Relaxed structures: CdZnAsI

In CdZnAsI, every I atom was replaced by Cl or Br. Each began in the structure of CdZnAsI, and the atoms and the lattice relaxed within its symmetry.

CdZnAsBr (R3m), held on the lattice of CdZnAsI, relaxed in PBE+D3(BJ) (GPAW):
{"group": "R3m", "cell": {"a": 4.447, "c": 21.365}, "sites": [["As", "3a", 0, 0, 0.8715], ["Br", "3a", 0, 0, 0.369], ["Cd", "3a", 0, 0, 0.5274], ["Zn", "3a", 0, 0, 0.9821]]}
